Relaxed structures: SnAu2InBi

In SnAu2InBi, a fraction x of the Au atoms was replaced by Ag. Every composition used one cell of 10 atoms with 4 of these sites, and the atoms and the lattice relaxed.

SnAu2InBi (P3m1), unstable to distortion according to a learned potential, relaxed in r2SCAN:
{"group": "P3m1", "cell": {"a": 4.616, "c": 15.285}, "sites": [["Au", "1a", 0, 0, 0.3623], ["Au", "1b", "1/3", "2/3", 0.3944], ["Au", "1c", "2/3", "1/3", 0.1239], ["Au", "1c", "2/3", "1/3", 0.616], ["Bi", "1a", 0, 0, 0.8835], ["Bi", "1b", "1/3", "2/3", 0.0436], ["In", "1a", 0, 0, 0.6532], ["In", "1c", "2/3", "1/3", 0.7962], ["Sn", "1a", 0, 0, 0.1858], ["Sn", "1c", "2/3", "1/3", 0.4411]]}

SnAu2InBi (P3m1), unstable to distortion according to a learned potential, relaxed in PBEsol:
{"group": "P3m1", "cell": {"a": 4.585, "c": 15.097}, "sites": [["Au", "1a", 0, 0, 0.3622], ["Au", "1b", "1/3", "2/3", 0.3929], ["Au", "1c", "2/3", "1/3", 0.1228], ["Au", "1c", "2/3", "1/3", 0.6163], ["Bi", "1a", 0, 0, 0.889], ["Bi", "1b", "1/3", "2/3", 0.0393], ["In", "1a", 0, 0, 0.6551], ["In", "1c", "2/3", "1/3", 0.7974], ["Sn", "1a", 0, 0, 0.1845], ["Sn", "1c", "2/3", "1/3", 0.4405]]}

SnAu2InBi (P3m1), unstable to distortion according to a learned potential, relaxed in r2SCAN+D3(BJ)-ATM:
{"group": "P3m1", "cell": {"a": 4.6, "c": 15.165}, "sites": [["Au", "1a", 0, 0, 0.3622], ["Au", "1b", "1/3", "2/3", 0.3938], ["Au", "1c", "2/3", "1/3", 0.1243], ["Au", "1c", "2/3", "1/3", 0.616], ["Bi", "1a", 0, 0, 0.8852], ["Bi", "1b", "1/3", "2/3", 0.0425], ["In", "1a", 0, 0, 0.6533], ["In", "1c", "2/3", "1/3", 0.797], ["Sn", "1a", 0, 0, 0.1853], ["Sn", "1c", "2/3", "1/3", 0.4406]]}

Sn2AgAu3In2Bi2 (P3m1), relaxed in PBEsol:
{"group": "P3m1", "cell": {"a": 4.565, "c": 15.249}, "sites": [["Ag", "1a", 0, 0, 0.3593], ["Au", "1b", "1/3", "2/3", 0.4007], ["Au", "1c", "2/3", "1/3", 0.1211], ["Au", "1c", "2/3", "1/3", 0.6167], ["Bi", "1a", 0, 0, 0.8879], ["Bi", "1b", "1/3", "2/3", 0.0378], ["In", "1a", 0, 0, 0.6555], ["In", "1c", "2/3", "1/3", 0.7964], ["Sn", "1a", 0, 0, 0.1818], ["Sn", "1c", "2/3", "1/3", 0.4427]]}

Sn2AgAu3In2Bi2 (P3m1), relaxed in r2SCAN+D3(BJ)-ATM:
{"group": "P3m1", "cell": {"a": 4.553, "c": 15.545}, "sites": [["Ag", "1a", 0, 0, 0.3549], ["Au", "1b", "1/3", "2/3", 0.4039], ["Au", "1c", "2/3", "1/3", 0.1207], ["Au", "1c", "2/3", "1/3", 0.6179], ["Bi", "1a", 0, 0, 0.8846], ["Bi", "1b", "1/3", "2/3", 0.0383], ["In", "1a", 0, 0, 0.6571], ["In", "1c", "2/3", "1/3", 0.795], ["Sn", "1a", 0, 0, 0.1806], ["Sn", "1c", "2/3", "1/3", 0.447]]}

SnAgAuInBi (P3m1), unstable to distortion according to a learned potential, relaxed in PBEsol:
{"group": "P3m1", "cell": {"a": 4.634, "c": 14.883}, "sites": [["Ag", "1c", "2/3", "1/3", 0.1225], ["Ag", "1c", "2/3", "1/3", 0.6145], ["Au", "1a", 0, 0, 0.3613], ["Au", "1b", "1/3", "2/3", 0.3849], ["Bi", "1a", 0, 0, 0.8899], ["Bi", "1b", "1/3", "2/3", 0.0454], ["In", "1a", 0, 0, 0.6663], ["In", "1c", "2/3", "1/3", 0.7995], ["Sn", "1a", 0, 0, 0.181], ["Sn", "1c", "2/3", "1/3", 0.4347]]}

SnAgAuInBi (P3m1), unstable to distortion according to a learned potential, relaxed in r2SCAN+D3(BJ)-ATM:
{"group": "P3m1", "cell": {"a": 4.65, "c": 15.033}, "sites": [["Ag", "1c", "2/3", "1/3", 0.1246], ["Ag", "1c", "2/3", "1/3", 0.6133], ["Au", "1a", 0, 0, 0.3608], ["Au", "1b", "1/3", "2/3", 0.3859], ["Bi", "1a", 0, 0, 0.8851], ["Bi", "1b", "1/3", "2/3", 0.0498], ["In", "1a", 0, 0, 0.6662], ["In", "1c", "2/3", "1/3", 0.7978], ["Sn", "1a", 0, 0, 0.1822], ["Sn", "1c", "2/3", "1/3", 0.4344]]}

Sn2Ag3AuIn2Bi2 (P3m1), unstable to distortion according to a learned potential, relaxed in PBEsol:
{"group": "P3m1", "cell": {"a": 4.612, "c": 15.035}, "sites": [["Ag", "1a", 0, 0, 0.359], ["Ag", "1c", "2/3", "1/3", 0.1215], ["Ag", "1c", "2/3", "1/3", 0.6144], ["Au", "1b", "1/3", "2/3", 0.394], ["Bi", "1a", 0, 0, 0.8889], ["Bi", "1b", "1/3", "2/3", 0.0432], ["In", "1a", 0, 0, 0.6656], ["In", "1c", "2/3", "1/3", 0.798], ["Sn", "1a", 0, 0, 0.1791], ["Sn", "1c", "2/3", "1/3", 0.4363]]}

Sn2Ag3AuIn2Bi2 (P3m1), unstable to distortion according to a learned potential, relaxed in r2SCAN+D3(BJ)-ATM:
{"group": "P3m1", "cell": {"a": 4.636, "c": 15.143}, "sites": [["Ag", "1a", 0, 0, 0.3582], ["Ag", "1c", "2/3", "1/3", 0.1237], ["Ag", "1c", "2/3", "1/3", 0.6136], ["Au", "1b", "1/3", "2/3", 0.3949], ["Bi", "1a", 0, 0, 0.884], ["Bi", "1b", "1/3", "2/3", 0.0476], ["In", "1a", 0, 0, 0.6659], ["In", "1c", "2/3", "1/3", 0.797], ["Sn", "1a", 0, 0, 0.179], ["Sn", "1c", "2/3", "1/3", 0.436]]}

SnAg2InBi (P3m1), relaxed in PBEsol:
{"group": "P3m1", "cell": {"a": 4.609, "c": 13.395}, "sites": [["Ag", "1a", 0, 0, 0.4258], ["Ag", "1b", "1/3", "2/3", 0.4876], ["Ag", "1c", "2/3", "1/3", 0.1362], ["Ag", "1c", "2/3", "1/3", 0.5616], ["Bi", "1a", 0, 0, 0.8805], ["Bi", "1b", "1/3", "2/3", 0.0403], ["In", "1a", 0, 0, 0.6391], ["In", "1c", "2/3", "1/3", 0.7708], ["Sn", "1a", 0, 0, 0.2059], ["Sn", "1c", "2/3", "1/3", 0.3521]]}

SnAg2InBi (P3m1), relaxed in r2SCAN+D3(BJ)-ATM:
{"group": "P3m1", "cell": {"a": 4.628, "c": 13.514}, "sites": [["Ag", "1a", 0, 0, 0.4265], ["Ag", "1b", "1/3", "2/3", 0.4859], ["Ag", "1c", "2/3", "1/3", 0.1371], ["Ag", "1c", "2/3", "1/3", 0.5618], ["Bi", "1a", 0, 0, 0.8763], ["Bi", "1b", "1/3", "2/3", 0.0433], ["In", "1a", 0, 0, 0.6394], ["In", "1c", "2/3", "1/3", 0.77], ["Sn", "1a", 0, 0, 0.2073], ["Sn", "1c", "2/3", "1/3", 0.3523]]}
